Relaxed structures: CoCu

The amount of Ni in CoCu was varied, by putting it in place of one Co atom (site 1 of 4) in cells of 32 and 8 atoms. In each cell the atoms and the lattice relaxed.

CoCu (R3m), spin-polarized, relaxed in r2SCAN:
{"group": "R3m", "cell": {"a": 2.483, "c": 50.145}, "sites": [["Co", "3a", 0, 0, 0.1247], ["Co", "3a", 0, 0, 0.6265], ["Co", "3a", 0, 0, 0.8756], ["Co", "3a", 0, 0, 0.9987], ["Cu", "3a", 0, 0, 0.2509], ["Cu", "3a", 0, 0, 0.3741], ["Cu", "3a", 0, 0, 0.5001], ["Cu", "3a", 0, 0, 0.7493]]}

Ni substituting for Co (site 1 of 4) in CoCu (R3m), 6.25% Ni, spin-polarized, relaxed in r2SCAN:
{"group": "R3m", "cell": {"a": 4.959, "c": 50.249}, "sites": [["Co", "3a", 0, 0, 0.1247], ["Co", "3a", 0, 0, 0.6263], ["Co", "3a", 0, 0, 0.8756], ["Co", "9b", 0.0003, 0.5001, 0.1246], ["Co", "9b", 0.0003, 0.5002, 0.8756], ["Co", "9b", 0.1674, 0.3347, 0.9599], ["Co", "9b", 0.1674, 0.3348, 0.3321], ["Cu", "3a", 0, 0, 0.2509], ["Cu", "3a", 0, 0, 0.3741], ["Cu", "3a", 0, 0, 0.5001], ["Cu", "3a", 0, 0, 0.7493], ["Cu", "9b", 0, 0.5, 0.5001], ["Cu", "9b", 0.0001, 0.5, 0.7493], ["Cu", "9b", 0.1668, 0.3336, 0.5842], ["Cu", "9b", 0.1668, 0.3336, 0.7075], ["Ni", "3a", 0, 0, 0.9993]]}

Ni substituting for Co (site 1 of 4) in CoCu (R3m), 6.25% Ni, spin-polarized, relaxed in PBEsol:
{"group": "R3m", "cell": {"a": 4.938, "c": 49.397}, "sites": [["Co", "3a", 0, 0, 0.1249], ["Co", "3a", 0, 0, 0.6264], ["Co", "3a", 0, 0, 0.8754], ["Co", "9b", 0, 0.5, 0.8755], ["Co", "9b", 0.0002, 0.5001, 0.1249], ["Co", "9b", 0.0009, 0.5004, 0.9985], ["Co", "9b", 0.1677, 0.3354, 0.9596], ["Cu", "3a", 0, 0, 0.2506], ["Cu", "3a", 0, 0, 0.3741], ["Cu", "3a", 0, 0, 0.5002], ["Cu", "3a", 0, 0, 0.7498], ["Cu", "9b", 0, 0.5, 0.7498], ["Cu", "9b", 0.0001, 0.5, 0.3741], ["Cu", "9b", 0.1667, 0.3333, 0.8335], ["Cu", "9b", 0.1667, 0.3334, 0.5839], ["Ni", "3a", 0, 0, 0.999]]}

Ni substituting for Co (site 1 of 4) in CoCu (R3m), 25% Ni, spin-polarized, relaxed in r2SCAN:
8
Lattice="-2.4804 0 0 1.2402 -2.1481 0 1.2402 0.716 16.7333" pbc="T T T"
Ni 0 0 0.023
Co -1.24 -0.716 2.022
Cu 0 -1.432 4.143
Co 0 0 6.254
Cu 1.24 -0.716 8.368
Co 0 -1.432 10.483
Cu 0 0 12.589
Cu 1.24 -0.716 14.683

Ni substituting for Co (site 1 of 4) in CoCu (R3m), 25% Ni, spin-polarized, relaxed in PBEsol:
8
Lattice="-2.4677 0 0 1.2339 -2.1371 0 1.2339 0.7124 16.4571" pbc="T T T"
Ni 0 0 0.045
Co -1.234 -0.712 2.005
Cu 0 -1.425 4.084
Co 0 0 6.151
Cu -1.234 -0.712 8.223
Co 0 -1.425 10.293
Cu 0 0 12.357
Cu 1.234 -0.712 14.443
